Relaxed structures: Mo2SSe3

One point defect at a time was put into Mo2SSe3: S-on-Se antisite (site 1 of 3); S interstitial. The perfect cell has 24 atoms. Its lattice was held, and the atoms relaxed.

A neutral S-on-Se antisite (site 1 of 3) in Mo2SSe3 (P3m1), 24-atom cell, relaxed in rev-vdW-DF2 (VASP):
{"group": "P3m1", "cell": {"a": 6.535, "c": 12.853}, "sites": [["Mo", "1b", "1/3", "2/3", 0.2427], ["Mo", "1c", "2/3", "1/3", 0.7511], ["Mo", "3d", 0.1683, 0.3367, 0.7511], ["Mo", "3d", 0.3332, 0.1666, 0.243], ["S", "1b", "1/3", "2/3", 0.6327], ["S", "1c", "2/3", "1/3", 0.1245], ["S", "3d", 0.1665, 0.3331, 0.1245], ["Se", "1b", "1/3", "2/3", 0.8849], ["Se", "1c", "2/3", "1/3", 0.3753], ["Se", "3d", 0.167, 0.334, 0.3755], ["Se", "3d", 0.3329, 0.1665, 0.8823], ["Se", "3d", 0.3332, 0.1666, 0.6198]]}

A neutral S interstitial in Mo2SSe3 (P3m1), 24-atom cell, relaxed in rev-vdW-DF2 (VASP):
25
Lattice="3.2676 -5.6596 0 -6.5351 0 0 0 0 -12.8532" pbc="T T T"
Se -1.604 -4.737 -11.7
Se 1.675 -4.719 -11.712
Se -3.254 -1.874 -11.691
Se 0.051 -1.87 -11.7
Mo 0.004 -3.754 -10.058
Mo -3.201 -3.75 -10.039
Mo -1.602 -0.981 -10.039
Mo -4.871 -0.94 -9.975
S 1.686 -4.726 -8.721
Se -1.598 -4.692 -8.313
Se -3.223 -1.891 -8.292
Se 0.015 -1.898 -8.313
Se 1.11 -4.393 -6.66
Se -3.17 -3.816 -4.655
Se -4.819 -0.97 -4.684
Se -1.53 -0.975 -4.655
Se 0.033 -3.771 -4.504
Mo -3.178 -1.918 -2.979
Mo -1.576 -4.765 -2.929
Mo 1.736 -4.754 -2.938
Mo 0.09 -1.881 -2.929
S -3.187 -3.786 -1.445
S 0.08 -3.798 -1.442
S -4.798 -0.982 -1.446
S -1.564 -0.975 -1.445
